IrNiZn6 (Pmm2)

This crystal was built from IrCoZn6 (Pmm2) by replacing Co by Ni.

We optimised the atoms and lattice with plane-wave r2SCAN, keeping the symmetry. For comparison we relaxed it with the hybrid HSE06, PBEsol and the machine-learned potential MACE-MPA-0.

Computing times, on virtual CPUs of a shared Intel Xeon server
Method | k-points | One run
r2SCAN | 8×7×8 | 2.6 min on 1 CPU
PBEsol | 8×7×8 | 2 min on 1 CPU
r2SCAN+rVV10 | 8×7×8 | 1.7 min on 1 CPU
HISS | 7×6×7 | 2.4 min on 4 CPUs
HSE06 | 7×6×7 | 1.7 min on 6 CPUs
MACE-MPA-0 | n/a | under 1 s on 1 CPU
One run is the wall time to compute the 8-atom cell from scratch, at fixed geometry with those k-points, plus any analysis of its bands, orbitals and charges, which differs between methods.

The properties listed below are for a state with no moment on Ni. HSE06 tends to make a metal's bands too wide and its moments too large, so a GGA is often nearer to measurement. The density of states is a broadened average over interpolated bands, and can be 20% or more from the value at the Fermi level itself.

Property | r2SCAN | HSE06 | PBEsol | MACE-MPA-0
Formation energy (eV/atom) | −0.204 | −0.223 | −0.189 | −0.191
Volume per atom (Å³) | 13.18 | 13.55 | 13.02 | 13.65
Bulk modulus (GPa) | 144 | n/a | 147 | 119
Density of states at E_F (states/eV per atom) | 0.32 | 0.24 | 0.34 | n/a
Shear modulus (GPa) | 51 | n/a | 52 | 40
Debye temperature from elasticity (K) | 316 | n/a | 320 | 285
Highest phonon at Γ (cm⁻¹) | n/a | n/a | 244 | 213

It has no band gap in r2SCAN. It has none in HISS or HSE06 either.

At 0 K, PBEsol finds no imaginary vibration at the zone centre.

The crystal is orthorhombic (Pmm2). Its primitive cell in POSCAR format:
IrNiZn6
1.0
4.2375 0 0
0 5.2453 0
0 0 4.7433
Ni Zn Ir
1 6 1
Direct
0 0 0.9997
0 0.5 0.0172
0.5 0 0.2983
0 0.2413 0.5066
0 0.7587 0.5066
0.5 0.2495 0.8288
0.5 0.7505 0.8288
0.5 0.5 0.335